Relaxed structures: ZrS3

In a sheet of ZrS3, a fraction x of the Zr atoms was replaced by Hf. Every composition used one cell of 16 atoms with 4 of these sites, and the atoms and the in-plane lattice relaxed.

A sheet of HfZr3S12, relaxed in PBEsol (Quantum ESPRESSO):
16
Lattice="-3.5933 5.0684 0 -3.5933 -5.0684 0 0 0 18.8571" pbc="T T F"
S -2.695 -2.21 6.495
S -6.288 0.779 6.503
S -2.695 0.785 6.495
S -2.695 2.865 6.503
Zr -4.492 -3.247 8.055
Zr -4.492 1.822 8.055
S -4.482 -0.712 8.948
S -0.908 -0.712 8.948
S -2.695 -3.237 9.924
S -2.695 1.813 9.924
Zr -6.288 -0.712 10.813
Hf -2.695 -0.712 10.796
S -4.473 -1.755 12.35
S -4.473 0.33 12.35
S -0.917 0.33 12.35
S -4.51 3.314 12.35

A sheet of HfZrS6, relaxed in PBEsol (Quantum ESPRESSO):
16
Lattice="-3.5846 5.058 0 -3.5856 -5.0587 0 0 0 18.8531" pbc="T T F"
S -2.671 -2.201 6.502
S -6.255 0.772 6.51
S -2.707 0.778 6.502
S -2.708 2.863 6.51
Zr -4.482 -3.241 8.044
Hf -4.481 1.818 8.061
S -4.472 -0.702 8.942
S -0.905 -0.72 8.942
S -2.68 -3.231 9.912
S -2.698 1.809 9.912
Zr -6.274 -0.712 10.809
Hf -2.689 -0.711 10.792
S -4.462 -1.757 12.343
S -0.915 0.334 12.343
S -4.463 0.328 12.351
S -4.499 3.307 12.351

A sheet of Hf3ZrS12, relaxed in PBEsol (Quantum ESPRESSO):
16
Lattice="-3.5761 5.0489 0 -3.5761 -5.0489 0 0 0 18.8492" pbc="T T F"
S -2.663 -2.191 6.504
S -6.24 0.772 6.504
S -2.701 0.772 6.504
S -2.701 2.858 6.504
Zr -4.47 -3.234 8.044
Hf -4.47 1.815 8.061
S -4.47 -0.701 8.95
S -0.894 -0.719 8.95
S -2.673 -3.234 9.914
S -2.691 1.815 9.914
Hf -6.258 -0.71 10.799
Hf -2.682 -0.71 10.799
S -4.47 -1.758 12.333
S -4.47 0.333 12.341
S -0.894 0.338 12.333
S -4.47 3.297 12.341
